Relaxed structures: NiAg

Films of NiAg with (11-20) faces were cut to different thicknesses. Each has the bulk's composition, and bare surfaces. The in-plane lattice was held at the bulk's, and all atoms relaxed.

NiAg (P-6m2), spin-polarized, relaxed in r2SCAN (VASP):
{"group": "P-6m2", "cell": {"a": 2.703, "c": 4.407}, "sites": [["Ag", "1e", "2/3", "1/3", 0], ["Ni", "1b", 0, 0, 0.5]]}

The (11-20) surface of NiAg (P-6m2), 4.0 Å film, spin-polarized, relaxed in r2SCAN (VASP):
6
Lattice="4.4072 0 0 0 4.6824 0 0 0 15.6837" pbc="T T F"
Ag 0 2.307 6.38
Ni 2.204 0.864 6.731
Ni 2.204 3.092 7.842
Ag 0 4.615 7.842
Ni 2.204 0.864 8.953
Ag 0 2.307 9.303

The (11-20) surface of NiAg (P-6m2), 4.0 Å film, spin-polarized, relaxed in PBEsol (VASP):
6
Lattice="4.3593 0 0 0 4.6482 0 0 0 15.6837" pbc="T T F"
Ag 0 2.283 6.418
Ni 2.18 0.851 6.746
Ni 2.18 3.101 7.842
Ag 0 4.575 7.842
Ni 2.18 0.851 8.938
Ag 0 2.283 9.265

The (11-20) surface of NiAg (P-6m2), 5.4 Å film, spin-polarized, relaxed in r2SCAN (VASP):
8
Lattice="4.4072 0 0 0 4.6824 0 0 0 17.0255" pbc="T T F"
Ag 0 2.272 6.36
Ni 2.204 0.911 6.934
Ni 2.204 3.159 7.785
Ag 0 4.584 7.753
Ni 2.204 0.817 9.24
Ag 0 2.243 9.272
Ni 2.204 3.252 10.092
Ag 0 4.613 10.666

The (11-20) surface of NiAg (P-6m2), 5.4 Å film, spin-polarized, relaxed in PBEsol (VASP):
8
Lattice="4.3593 0 0 0 4.6482 0 0 0 17.0255" pbc="T T F"
Ag 0 2.253 6.389
Ni 2.18 0.913 6.964
Ni 2.18 3.131 7.756
Ag 0 4.548 7.783
Ag 0 2.224 9.243
Ni 2.18 0.807 9.269
Ni 2.18 3.237 10.061
Ag 0 4.577 10.637

The (11-20) surface of NiAg (P-6m2), 6.7 Å film, spin-polarized, relaxed in r2SCAN (VASP):
10
Lattice="4.4072 0 0 0 4.6824 0 0 0 18.3674" pbc="T T F"
Ag 0 2.3 6.309
Ni 2.204 0.984 6.922
Ag 0 4.597 7.684
Ni 2.204 3.152 7.92
Ni 2.204 0.659 9.184
Ag 0 2.247 9.184
Ni 2.204 3.152 10.447
Ag 0 4.597 10.683
Ni 2.204 0.984 11.446
Ag 0 2.3 12.058

The (11-20) surface of NiAg (P-6m2), 6.7 Å film, spin-polarized, relaxed in PBEsol (VASP):
10
Lattice="4.3593 0 0 0 4.6482 0 0 0 18.3674" pbc="T T F"
Ag 0 2.285 6.357
Ni 2.18 0.963 6.923
Ag 0 4.566 7.716
Ni 2.18 3.131 7.93
Ni 2.18 0.669 9.184
Ag 0 2.232 9.184
Ni 2.18 3.131 10.438
Ag 0 4.566 10.651
Ni 2.18 0.963 11.444
Ag 0 2.285 12.01

The (11-20) surface of NiAg (P-6m2), 8.1 Å film, spin-polarized, relaxed in r2SCAN (VASP):
12
Lattice="4.4072 0 0 0 4.6824 0 0 0 19.7092" pbc="T T F"
Ag 0 2.289 6.285
Ni 2.204 1.032 7.031
Ag 0 4.588 7.659
Ni 2.204 3.218 7.96
Ag 0 2.22 9.118
Ni 2.204 0.7 9.332
Ni 2.204 3.041 10.377
Ag 0 4.561 10.591
Ni 2.204 0.877 11.749
Ag 0 2.247 12.05
Ni 2.204 3.373 12.678
Ag 0 4.63 13.425

The (11-20) surface of NiAg (P-6m2), 8.1 Å film, spin-polarized, relaxed in PBEsol (VASP):
12
Lattice="4.3593 0 0 0 4.6482 0 0 0 19.7092" pbc="T T F"
Ag 0 2.275 6.333
Ni 2.18 1.023 7.071
Ag 0 4.556 7.69
Ni 2.18 3.208 7.952
Ag 0 2.201 9.12
Ni 2.18 0.681 9.344
Ni 2.18 3.005 10.365
Ag 0 4.525 10.589
Ni 2.18 0.884 11.757
Ag 0 2.232 12.019
Ni 2.18 3.347 12.638
Ag 0 4.599 13.376
